Relaxed structures: Mg2ZnS3

In Mg2ZnS3, one Zn atom in 5 was replaced by Cu, Ag or Au. All runs used one cell of 30 atoms, in which the atoms and the lattice relaxed.

Cu substituting for Zn in Mg2ZnS3 (Immm), 1 in 5, spin-polarized, relaxed in PBE (VASP):
{"group": "C2/m", "cell": {"a": 12.15, "b": 10.981, "c": 8.992, "beta": 118.88}, "sites": [["Cu", "2a", 0, 0, 0], ["Mg", "4g", 0, 0.3331, 0], ["Mg", "8j", 0.1022, 0.1655, 0.4007], ["Mg", "8j", 0.2002, 0.3372, 0.7973], ["S", "2c", 0, 0, 0.5], ["S", "4h", 0, 0.3275, 0.5], ["S", "4i", 0.09, 0.5, 0.8838], ["S", "4i", 0.2156, 0, 0.3271], ["S", "8j", 0.0973, 0.1534, 0.9053], ["S", "8j", 0.2016, 0.3342, 0.2909], ["Zn", "4i", 0.0963, 0.5, 0.3998], ["Zn", "4i", 0.1924, 0, 0.786]]}

Ag substituting for Zn in Mg2ZnS3 (Immm), 1 in 5, relaxed in PBE (VASP):
{"group": "C2/m", "cell": {"a": 12.217, "b": 11.03, "c": 9.043, "beta": 119.26}, "sites": [["Ag", "2a", 0, 0, 0], ["Mg", "4g", 0, 0.333, 0], ["Mg", "8j", 0.1018, 0.166, 0.402], ["Mg", "8j", 0.2004, 0.3378, 0.7965], ["S", "2c", 0, 0, 0.5], ["S", "4h", 0, 0.3284, 0.5], ["S", "4i", 0.0913, 0.5, 0.8861], ["S", "4i", 0.2177, 0, 0.3315], ["S", "8j", 0.103, 0.1607, 0.9004], ["S", "8j", 0.2002, 0.3334, 0.2912], ["Zn", "4i", 0.0941, 0.5, 0.3968], ["Zn", "4i", 0.1952, 0, 0.7866]]}

Au substituting for Zn in Mg2ZnS3 (Immm), 1 in 5, spin-polarized, relaxed in PBE (VASP):
{"group": "C2/m", "cell": {"a": 12.227, "b": 11.03, "c": 9.067, "beta": 118.97}, "sites": [["Au", "2a", 0, 0, 0], ["Mg", "4g", 0, 0.3329, 0], ["Mg", "8j", 0.1033, 0.1661, 0.4029], ["Mg", "8j", 0.2006, 0.3391, 0.7952], ["S", "2c", 0, 0, 0.5], ["S", "4h", 0, 0.3249, 0.5], ["S", "4i", 0.0885, 0.5, 0.8811], ["S", "4i", 0.2241, 0, 0.3429], ["S", "8j", 0.1021, 0.1563, 0.9027], ["S", "8j", 0.2004, 0.3316, 0.2873], ["Zn", "4i", 0.0897, 0.5, 0.3955], ["Zn", "4i", 0.1928, 0, 0.7798]]}
